Mn2Ir5ZnP2 (Pbam)

The starting structure is that of Mg2Ir5ZnB2 (P4/mbm), with Mg replaced by Mn, and B replaced by P.

VASP relaxed the atoms and the lattice in PBE, with PBE PAW potentials (P, Mn_pv, Zn, Ir), a 520 eV cutoff, Gaussian smearing of 0.1 eV and 3×3×8 k-points along the computed cell's own vectors. The spins are collinear and spin–orbit coupling is left out, so no moment has an orbital part. An atom's moment is the part within a sphere round it, so the atoms' moments needn't add up to the cell's. In a test, such moments on V to Ni lay typically 0.2 to 0.4 μB from measured ordered moments. In a test, a search of spin orders like the one below ended with antiparallel spins for three in four known antiferromagnets, and with parallel ones for seven in eight ferromagnets.

Computing times, on virtual CPUs of a shared server
Method | k-points | Work | Runs | Total CPU time
PBE (VASP) | 3×3×8 | 1 cell of 20 atoms, relaxed | 6 | 3.4 h
A total includes any relaxation, mostly from another method's geometry, and further runs for band edges, spin states, other properties or references, whose cells and meshes can differ.

The relaxed crystal lies within 0.1 Å of the higher symmetry P4/mbm. In a test of crystals so near a higher symmetry, about one in twenty had stopped over 1 meV per atom short of its minimum. The PBE formation energy is against the pure elements, each relaxed by the same method, and has no fitted corrections. In a test on known compounds, such values lay typically 0.05 eV per atom from measured enthalpies, and over 0.18 in one case of ten. It doesn't show whether the crystal is stable against other compounds.

The crystal is orthorhombic (Pbam). Its 20-atom cell in extended XYZ format, in Å:
20
Lattice="9.1588 0 0 0 9.1895 0 0 0 3.436" pbc="T T T"
P 1.217 5.809 0
P 7.942 3.381 0
P 3.362 1.214 0
P 5.797 7.976 0
Mn 3.018 7.612 0
Mn 6.141 1.577 0
Mn 1.561 3.018 0
Mn 7.598 6.172 0
Zn 4.579 4.595 0
Zn 0 0 0
Ir 5.251 6.485 1.718
Ir 3.907 2.705 1.718
Ir 8.487 1.89 1.718
Ir 0.672 7.3 1.718
Ir 7.282 8.514 1.718
Ir 1.877 0.675 1.718
Ir 2.703 5.27 1.718
Ir 6.456 3.92 1.718
Ir 0 4.595 1.718
Ir 4.579 0 1.718

Spin moments in μB, in the same order of atoms:
PBE: −0.01 0.01 −0.01 0.01 3.86 −3.86 3.86 −3.86 0.00 0.00 −0.04 0.04 −0.04 0.04 −0.12 0.12 0.12 −0.12 0.00 0.00

Property | Method and value
Net spin moment of the 20-atom cell | PBE gives 0.00 μB
Formation energy | PBE gives −0.219 eV/atom
Volume | PBE gives 14.46 Å³ per atom

In PBE the state given has antiparallel spins that cancel, and no gap or one of under 0.1 eV. Its spins started with sizes of 4 μB on Mn. The crystal was first relaxed from a start with parallel spins, and two other patterns of signs were then tried at that geometry. The lower lay 74 meV per atom of Mn below the first state, so it was relaxed in its turn and is the one given. The first had parallel spins, with a net moment of 18.10 μB for this cell. An order that wasn't tried may lie lower. The relaxation kept the symmetry of the atoms and their starting spins. Any distortions of under 0.02 Å were then averaged out. The crystal started in the space group P4/mbm and ended in Pbam. That change may belong to this one state at 0 K, and need not be seen in a sample.